Relaxed structures: Na2BaMgP2O8

Biaxial strain was applied to Na2BaMgP2O8 in the (0001) plane. Positive strain is tensile. The atoms and the rest of the lattice relaxed, so that the only stress is the imposed one.

Na2BaMgP2O8 (P-3), relaxed in PBE (VASP):
{"group": "P-3", "cell": {"a": 5.352, "c": 7.069}, "sites": [["Ba", "1b", 0, 0, 0.5], ["Mg", "1a", 0, 0, 0], ["Na", "2d", "1/3", "2/3", 0.8156], ["O", "2d", "1/3", "2/3", 0.4733], ["O", "6g", 0.1291, 0.3559, 0.1787], ["P", "2d", "1/3", "2/3", 0.2557]]}

Na2BaMgP2O8 (P-3), -0.75% biaxial strain in the (0001) plane, relaxed in PBE (VASP):
{"group": "P-3", "cell": {"a": 5.312, "c": 7.108}, "sites": [["Ba", "1b", 0, 0, 0.5], ["Mg", "1a", 0, 0, 0], ["Na", "2d", "1/3", "2/3", 0.815], ["O", "2d", "1/3", "2/3", 0.4718], ["O", "6g", 0.1261, 0.3545, 0.1788], ["P", "2d", "1/3", "2/3", 0.2553]]}

Na2BaMgP2O8 (P-3), -1.5% biaxial strain in the (0001) plane, relaxed in PBE (VASP):
{"group": "P-3", "cell": {"a": 5.272, "c": 7.149}, "sites": [["Ba", "1b", 0, 0, 0.5], ["Mg", "1a", 0, 0, 0], ["Na", "2d", "1/3", "2/3", 0.8145], ["O", "2d", "1/3", "2/3", 0.4701], ["O", "6g", 0.1231, 0.3531, 0.1788], ["P", "2d", "1/3", "2/3", 0.2549]]}

Na2BaMgP2O8 (P-3), -2.25% biaxial strain in the (0001) plane, relaxed in PBE (VASP):
{"group": "P-3", "cell": {"a": 5.232, "c": 7.192}, "sites": [["Ba", "1b", 0, 0, 0.5], ["Mg", "1a", 0, 0, 0], ["Na", "2d", "1/3", "2/3", 0.8144], ["O", "2d", "1/3", "2/3", 0.4684], ["O", "6g", 0.1206, 0.3516, 0.1789], ["P", "2d", "1/3", "2/3", 0.2544]]}

Na2BaMgP2O8 (P-3), -2.25% biaxial strain in the (0001) plane, other dimensions held, relaxed in PBE (VASP):
{"group": "P-3", "cell": {"a": 5.232, "c": 7.069}, "sites": [["Ba", "1b", 0, 0, 0.5], ["Mg", "1a", 0, 0, 0], ["Na", "2d", "1/3", "2/3", 0.8178], ["O", "2d", "1/3", "2/3", 0.4738], ["O", "6g", 0.1212, 0.3522, 0.179], ["P", "2d", "1/3", "2/3", 0.2565]]}
